Relaxed structures: ZnSnO2

In ZnSnO2, every Zn atom was replaced by Cu or Cd. Each began in the structure of ZnSnO2, and the atoms and the lattice relaxed within its symmetry.

CdSnO2 (P4/nmm), held on the lattice of ZnSnO2, relaxed in PBE+D3(BJ):
{"group": "P4/nmm", "origin": 2, "cell": {"a": 3.879, "c": 7.889}, "sites": [["Cd", "2c", 0.25, 0.25, 0.4166], ["O", "4f", 0.25, 0.75, 0.2864], ["Sn", "2c", 0.25, 0.25, 0.8545]]}
